Relaxed structures: In2Al3P5

In In2Al3P5, one P atom in 25 (next to 4 In) was replaced by S or Sn. All runs used one cell of 50 atoms, in which the atoms and the lattice relaxed.

In2Al3P5 (I-4m2), relaxed in vdW-DF3-opt2 (Quantum ESPRESSO):
{"group": "I-4m2", "cell": {"a": 4.001, "c": 28.349}, "sites": [["Al", "2c", 0, 0.5, 0.25], ["Al", "4f", 0, 0.5, 0.6559], ["In", "4f", 0, 0.5, 0.0545], ["P", "2a", 0, 0, 0], ["P", "4e", 0, 0, 0.203], ["P", "4e", 0, 0, 0.3904]]}

In2Al3P5 (I-4m2), relaxed in r2SCAN+D3(BJ)-ATM (our DFT code):
{"group": "I-4m2", "cell": {"a": 3.974, "c": 28.194}, "sites": [["Al", "2b", 0, 0, 0.5], ["Al", "4e", 0, 0, 0.0939], ["In", "4e", 0, 0, 0.3046], ["P", "2c", 0, 0.5, 0.25], ["P", "4f", 0, 0.5, 0.047], ["P", "4f", 0, 0.5, 0.6401]]}

S substituting for P (next to 4 In) in In2Al3P5 (I-4m2), 1 in 25, relaxed in r2SCAN (our DFT code):
{"group": "I-4", "cell": {"a": 8.904, "c": 28.357}, "sites": [["Al", "2a", 0, 0, 0], ["Al", "4e", 0, 0, 0.4064], ["Al", "8g", 0.0998, 0.3004, 0.9062], ["Al", "8g", 0.0999, 0.2999, 0.4999], ["Al", "8g", 0.1004, 0.2994, 0.0934], ["In", "4e", 0, 0, 0.1956], ["In", "8g", 0.0967, 0.2991, 0.6953], ["In", "8g", 0.1024, 0.2955, 0.3074], ["P", "4f", 0, 0.5, 0.0471], ["P", "4f", 0, 0.5, 0.6402], ["P", "8g", 0.0984, 0.8019, 0.1398], ["P", "8g", 0.0996, 0.7997, 0.9532], ["P", "8g", 0.1, 0.7998, 0.547], ["P", "8g", 0.1021, 0.8006, 0.3602], ["P", "8g", 0.1043, 0.8003, 0.7502], ["S", "2c", 0, 0.5, 0.25]]}

S substituting for P (next to 4 In) in In2Al3P5 (I-4m2), 1 in 25, relaxed in PBEsol (our DFT code):
{"group": "I-4", "cell": {"a": 8.884, "c": 28.235}, "sites": [["Al", "2a", 0, 0, 0], ["Al", "4e", 0, 0, 0.4062], ["Al", "8g", 0.0998, 0.3004, 0.906], ["Al", "8g", 0.0999, 0.2999, 0.4999], ["Al", "8g", 0.1004, 0.2994, 0.0935], ["In", "4e", 0, 0, 0.1958], ["In", "8g", 0.0964, 0.299, 0.6954], ["In", "8g", 0.1023, 0.2957, 0.3072], ["P", "4f", 0, 0.5, 0.0471], ["P", "4f", 0, 0.5, 0.6405], ["P", "8g", 0.0983, 0.8019, 0.1401], ["P", "8g", 0.0995, 0.7996, 0.9531], ["P", "8g", 0.0999, 0.7998, 0.547], ["P", "8g", 0.1023, 0.8006, 0.3599], ["P", "8g", 0.1044, 0.8001, 0.7503], ["S", "2c", 0, 0.5, 0.25]]}

S substituting for P (next to 4 In) in In2Al3P5 (I-4m2), 1 in 25, relaxed in vdW-DF3-opt2 (Quantum ESPRESSO):
{"group": "I-4", "cell": {"a": 8.934, "c": 28.424}, "sites": [["Al", "2a", 0, 0, 0], ["Al", "4e", 0, 0, 0.4063], ["Al", "8g", 0.0997, 0.3005, 0.9061], ["Al", "8g", 0.0999, 0.3, 0.4999], ["Al", "8g", 0.1004, 0.2992, 0.0935], ["In", "4e", 0, 0, 0.1959], ["In", "8g", 0.0963, 0.2989, 0.6954], ["In", "8g", 0.102, 0.2962, 0.3074], ["P", "4f", 0, 0.5, 0.0472], ["P", "4f", 0, 0.5, 0.6404], ["P", "8g", 0.0984, 0.8024, 0.14], ["P", "8g", 0.0995, 0.7996, 0.9532], ["P", "8g", 0.1, 0.7998, 0.547], ["P", "8g", 0.1024, 0.8009, 0.3601], ["P", "8g", 0.1048, 0.8002, 0.7502], ["S", "2c", 0, 0.5, 0.25]]}

S substituting for P (next to 4 In) in In2Al3P5 (I-4m2), 1 in 25, relaxed in r2SCAN+D3(BJ)-ATM (our DFT code):
{"group": "I-4", "cell": {"a": 8.873, "c": 28.256}, "sites": [["Al", "2c", 0, 0.5, 0.25], ["Al", "4f", 0, 0.5, 0.6564], ["Al", "8g", 0.0998, 0.8004, 0.1562], ["Al", "8g", 0.0999, 0.7999, 0.7499], ["Al", "8g", 0.1004, 0.7994, 0.3434], ["In", "4f", 0, 0.5, 0.0544], ["In", "8g", 0.0966, 0.799, 0.9453], ["In", "8g", 0.1023, 0.7956, 0.5574], ["P", "4e", 0, 0, 0.1098], ["P", "4e", 0, 0, 0.297], ["P", "8g", 0.0984, 0.3019, 0.3898], ["P", "8g", 0.0995, 0.2997, 0.2032], ["P", "8g", 0.1, 0.2998, 0.7969], ["P", "8g", 0.1022, 0.3006, 0.6102], ["P", "8g", 0.1045, 0.3003, 0.0002], ["S", "2b", 0, 0, 0.5]]}

Sn substituting for P (next to 4 In) in In2Al3P5 (I-4m2), 1 in 25, spin-polarized, relaxed in r2SCAN (our DFT code):
{"group": "I-4", "cell": {"a": 8.931, "c": 28.584}, "sites": [["Al", "2a", 0, 0, 0], ["Al", "4e", 0, 0, 0.4082], ["Al", "8g", 0.0974, 0.301, 0.907], ["Al", "8g", 0.0998, 0.3002, 0.4997], ["Al", "8g", 0.1, 0.2993, 0.0933], ["In", "4e", 0, 0, 0.1957], ["In", "8g", 0.1033, 0.301, 0.6953], ["In", "8g", 0.105, 0.2895, 0.3099], ["P", "4f", 0, 0.5, 0.0471], ["P", "4f", 0, 0.5, 0.6401], ["P", "8g", 0.0972, 0.8002, 0.7493], ["P", "8g", 0.1005, 0.8058, 0.1383], ["P", "8g", 0.1008, 0.7993, 0.9538], ["P", "8g", 0.1008, 0.7988, 0.5463], ["P", "8g", 0.1031, 0.8042, 0.362], ["Sn", "2c", 0, 0.5, 0.25]]}

Sn substituting for P (next to 4 In) in In2Al3P5 (I-4m2), 1 in 25, spin-polarized, relaxed in PBEsol (our DFT code):
{"group": "I-4", "cell": {"a": 8.908, "c": 28.47}, "sites": [["Al", "2a", 0, 0, 0], ["Al", "4e", 0, 0, 0.4081], ["Al", "8g", 0.0972, 0.3012, 0.9069], ["Al", "8g", 0.0997, 0.3003, 0.4997], ["Al", "8g", 0.1, 0.2992, 0.0935], ["In", "4e", 0, 0, 0.1959], ["In", "8g", 0.1036, 0.301, 0.6955], ["In", "8g", 0.1049, 0.2897, 0.3099], ["P", "4f", 0, 0.5, 0.0472], ["P", "4f", 0, 0.5, 0.6406], ["P", "8g", 0.0973, 0.8004, 0.7492], ["P", "8g", 0.1005, 0.8061, 0.1385], ["P", "8g", 0.1009, 0.7993, 0.9537], ["P", "8g", 0.101, 0.7987, 0.5464], ["P", "8g", 0.1033, 0.8045, 0.3618], ["Sn", "2c", 0, 0.5, 0.25]]}

Sn substituting for P (next to 4 In) in In2Al3P5 (I-4m2), 1 in 25, spin-polarized, relaxed in r2SCAN+D3(BJ)-ATM (our DFT code):
{"group": "I-4", "cell": {"a": 8.9, "c": 28.482}, "sites": [["Al", "2a", 0, 0, 0], ["Al", "4e", 0, 0, 0.4082], ["Al", "8g", 0.0974, 0.3011, 0.9071], ["Al", "8g", 0.0998, 0.3002, 0.4997], ["Al", "8g", 0.1, 0.2992, 0.0933], ["In", "4e", 0, 0, 0.1957], ["In", "8g", 0.1034, 0.301, 0.6953], ["In", "8g", 0.105, 0.2895, 0.31], ["P", "4f", 0, 0.5, 0.0471], ["P", "4f", 0, 0.5, 0.6401], ["P", "8g", 0.0972, 0.8002, 0.7493], ["P", "8g", 0.1005, 0.8059, 0.1382], ["P", "8g", 0.1008, 0.7993, 0.9538], ["P", "8g", 0.1009, 0.7988, 0.5463], ["P", "8g", 0.1032, 0.8043, 0.3621], ["Sn", "2c", 0, 0.5, 0.25]]}
